Trigonal MnHg4O5 from first principles

The starting structure is that of CoZn4O5 (P3m1), with Co replaced by Mn, and Zn replaced by Hg.

Method
VASP relaxed the atoms and the lattice in PBE+U, with PBE PAW potentials (O, Mn_pv, Hg), a 520 eV cutoff, Gaussian smearing of 0.05 eV, U = 3.9 eV on Mn d and 7×7×1 k-points along the computed cell's own vectors. r2SCAN was run once at that geometry, with no U, from the same starting spins. The spins are collinear and spin–orbit coupling is left out, so no moment has an orbital part. An atom's moment is the part within a sphere round it, so the atoms' moments needn't add up to the cell's. In a test, such moments on V to Ni lay typically 0.2 to 0.4 μB from measured ordered moments. In a test, a search of spin orders like the one below ended with antiparallel spins for three in four known antiferromagnets, and with parallel ones for seven in eight ferromagnets.

Computing times, on virtual CPUs of a shared Intel Xeon server
Method | k-points | Work | Runs | Total CPU time
PBE+U (VASP) | 7×7×1 | 1 cell of 20 atoms, relaxed | 7 | 2.6 h
r2SCAN (VASP) | 7×7×1 | 1 cell of 20 atoms, fixed geometry | 1 | 50 min
A total includes any relaxation, mostly from another method's geometry, and further runs for band edges, spin states, other properties or references, whose cells and meshes can differ.

In a metal, r2SCAN tends to overstate moments. The PBE+U formation energy is against the pure elements, each relaxed by the same method but with no U on Mn. It includes the fitted corrections of Wang et al. (2021) that the Materials Project uses: −0.687 eV for each O and −1.668 eV for each Mn. In a test on known compounds, such values lay typically 0.05 eV per atom from measured enthalpies, and over 0.18 in one case of ten. It doesn't show whether the crystal is stable against other compounds.

Structure
The crystal is trigonal, P3m1 (No. 156), with a = 3.659 Å, c = 30.433 Å. These and the sites are of the conventional cell, and the computed one has 20 atoms.

Element | Site | Position | Spin moment in PBE+U (μB) | Spin moment in r2SCAN (μB)
O | 1a | 0, 0, 0.0094 | 0.01 | 0.05
O | 1a | 0, 0, 0.2183 | 0.00 | −0.01
O | 1a | 0, 0, 0.4262 | −0.01 | −0.01
O | 1a | 0, 0, 0.6340 | −0.01 | −0.02
O | 1a | 0, 0, 0.8211 | 0.02 | −0.01
O | 1b | 1/3, 2/3, 0.1145 | 0.00 | 0.00
O | 1b | 1/3, 2/3, 0.3222 | 0.00 | −0.01
O | 1b | 1/3, 2/3, 0.5301 | −0.01 | −0.01
O | 1b | 1/3, 2/3, 0.7385 | 0.02 | −0.02
O | 1b | 1/3, 2/3, 0.9268 | 0.00 | 0.02
Mn | 1b | 1/3, 2/3, 0.8051 | −4.56 | −4.41
Mn | 1b | 1/3, 2/3, 0.9941 | 4.58 | 4.44
Hg | 1a | 0, 0, 0.0856 | 0.01 | 0.00
Hg | 1a | 0, 0, 0.2927 | 0.00 | 0.00
Hg | 1a | 0, 0, 0.5001 | 0.00 | 0.00
Hg | 1a | 0, 0, 0.7076 | −0.01 | −0.02
Hg | 1a | 0, 0, 0.8971 | 0.01 | 0.02
Hg | 1b | 1/3, 2/3, 0.1893 | 0.00 | 0.00
Hg | 1b | 1/3, 2/3, 0.3963 | 0.00 | 0.00
Hg | 1b | 1/3, 2/3, 0.6039 | 0.00 | 0.00

Results
Net spin moment of the 20-atom cell: PBE+U gives 0.05 μB, r2SCAN gives 0.01 μB
Formation energy: PBE+U gives −0.789 eV/atom
Volume: PBE+U gives 17.64 Å³ per atom

In PBE+U the state given has antiparallel spins that cancel, and no gap or one of under 0.1 eV. Its spins started with sizes of 5 μB on Mn. The crystal was first relaxed from a start with parallel spins, and one other pattern of signs was then tried at that geometry. That lay 4 meV per atom of Mn below the first state, so it was relaxed in its turn and is the one given. The first had parallel spins, with a net moment of 9.83 μB for this cell. So small a difference leaves the true order open. The relaxation kept the symmetry of the atoms and their starting spins. Any distortions of under 0.02 Å were then averaged out.